Computed properties of FeSi4 (I4/mmm)

This crystal was modelled from CoSi4 (I4/mmm) by replacing Co by Fe.

How was it computed?
Our DFT code relaxed the cell in r2SCAN, with our DFT code's soft PAW datasets, plane waves to 500 eV, Gaussian smearing of 0.1 eV. A copy was also relaxed with the hybrid HSE06 (our DFT code) and PBEsol (our DFT code).

Computing times, on virtual CPUs of a shared Intel Xeon server
Method | k-points | One run
r2SCAN (our DFT code) | 11×11×11 | 80 s on 1 CPU
r2SCAN (VASP) | 11×11×11 | not given
PBEsol (our DFT code) | 11×11×11 | 49 s on 1 CPU
r2SCAN (our DFT code, second run) | 11×11×11 | 60 s on 1 CPU
HSE06 (our DFT code) | 9×9×9 | 70 s on 4 CPUs
HISS (our DFT code) | 9×9×9 | 88 s on 4 CPUs
RPA@r2SCAN (VASP) | n/a | not given
PBEsol+DMFT (w2dynamics) | 14×14×14 | not given
One run is the wall time to compute the 5-atom cell from scratch, at fixed geometry with those k-points, plus any analysis of its bands, orbitals and charges, which differs between methods. The RPA's time for a cell covers about twenty starts of its program, on the primitive cell and several k-meshes, which count as one run. DMFT's k-points and times are for primitive cells, which can have fewer atoms, and one run covers its bands and all the iterations of its loop.

The properties listed below are for a state with no moment on Fe. HSE06 tends to make a metal's bands too wide and its moments too large, so a GGA is often nearer to measurement. The density of states is a broadened average over interpolated bands, and can be 20% or more from the value at the Fermi level itself.

Where are the atoms?
data_FeSi4
_symmetry_space_group_name_H-M 'I4/mmm'
_symmetry_Int_Tables_number 139
_cell_length_a 3.72
_cell_length_b 3.72
_cell_length_c 10.142
_cell_angle_alpha 90
_cell_angle_beta 90
_cell_angle_gamma 90
loop_
_atom_site_label
_atom_site_fract_x
_atom_site_fract_y
_atom_site_fract_z
Si1 0 0.5 0.1319
Fe1 0 0 0

What does the calculation predict?
Property | r2SCAN | HSE06 | PBEsol
Formation energy (eV/atom) | −0.044 | 0.067 | −0.286
Volume per atom (Å³) | 14.03 | 13.87 | 13.92
Bulk modulus (GPa) | n/a | 161 | 156
Density of states at E_F (states/eV per atom) | 0.34 | 0.24 | 0.36
Shear modulus (GPa) | n/a | 102 | 89
Debye temperature from elasticity (K) | n/a | 691 | 648

It has no band gap in r2SCAN, and the states at the Fermi level are mainly Si p and Fe d. It has none in HSE06 or HISS either. The machine-learned potential SevenNet-0 disagrees on the shear modulus, giving 10 GPa. Dynamical mean-field theory (PBEsol+DMFT in w2dynamics; U = 6.6 eV and J = 0.82 eV on Fe d) describes the paramagnet at 600 K. Such results depend on U and J. The paramagnet is a Fermi liquid. It has a mass enhancement of 1.1 and no large unscreened d moment.

What is known of its stability?
At 0 K, r2SCAN finds no imaginary vibration at the zone centre, though the machine-learned potential SevenNet-0 finds it unstable, with imaginary vibration in a supercell of 40 atoms (down to 50i cm⁻¹). The RPA's numerical error is about 5 meV per atom in a crystal with a clear gap and 15 in one without, or at times three times that, so it doesn't resolve smaller differences. Its formation energies count from magnetic elements whose own energies can be 0.1 to 0.2 eV per atom off. In RPA@r2SCAN (VASP), at the r2SCAN geometry, this crystal's formation energy from the elements is −0.045 eV/atom.